Monoclinic BiNbI8 from first principles

BiNbI8 was modelled from BiNbBr8 (C2; itself made from TaCl4 by substitution) by replacing Br by I.

How was it computed?
Structure relaxed by PBE+D3(BJ) in the program GPAW. Also run on that structure: G0W0@PBE (VASP). Relaxed separately: the machine-learned potential PET-OMat-S+D3(BJ).

Computing times, on virtual CPUs of a shared server
Method | k-points | One run
PBE+D3(BJ) (GPAW) | 4×4×4 | 3.4 min on 4 CPUs
MS2 (GPAW) | 4×4×4 | 4.4 min on 8 CPUs
HSE03 (VASP) | 2×2×2 | not given
G0W0@PBE (VASP) | 2×2×2 | not given
PET-OMat-S+D3(BJ) | n/a | under 1 s on 1 CPU
One run is the wall time to compute the 10-atom cell from scratch, at fixed geometry with those k-points, plus any analysis of its bands, orbitals and charges, which differs between methods.

The G0W0@PBE gap is rough, as its k-mesh is coarse. Spin-orbit coupling is left out of the properties listed below, though the crystal holds Bi and I. The formation energy's elemental references include the I2 molecule.

What does the calculation predict?
Property | Method and value
Band gap (eV) | PBE+D3(BJ) gives 0.24, G0W0@PBE gives 0.90
Formation energy (eV/atom) | PBE+D3(BJ) gives −0.725, PET-OMat-S+D3(BJ) gives −0.702
Volume per atom (Å³) | PBE+D3(BJ) gives 38.75, PET-OMat-S+D3(BJ) gives 38.95
Bulk modulus (GPa) | PET-OMat-S+D3(BJ) gives 13
Highest TO phonon at Γ (cm⁻¹) | PBE+D3(BJ) gives 216, PET-OMat-S+D3(BJ) gives 208

What is known of its stability?
At 0 K, PBE+D3(BJ) finds no imaginary vibration at the zone centre.

Where are the atoms?
{"space_group": "C2/m (No. 12)", "abc_angstrom": [12.831, 8.411, 9.429], "angles": [90, 130.39, 90], "sites": [["I", "4i", 0.1994, 0, 0.6588], ["I", "8j", 0.4539, 0.2719, 0.173], ["I", "4i", 0.2693, 0, 0.3035], ["Nb", "2a", 0, 0, 0], ["Bi", "2b", 0, 0.5, 0]]}

Nb has 6 I at 2.70 to 2.82 Å; Bi has 6 I at 3.02 to 3.08 Å.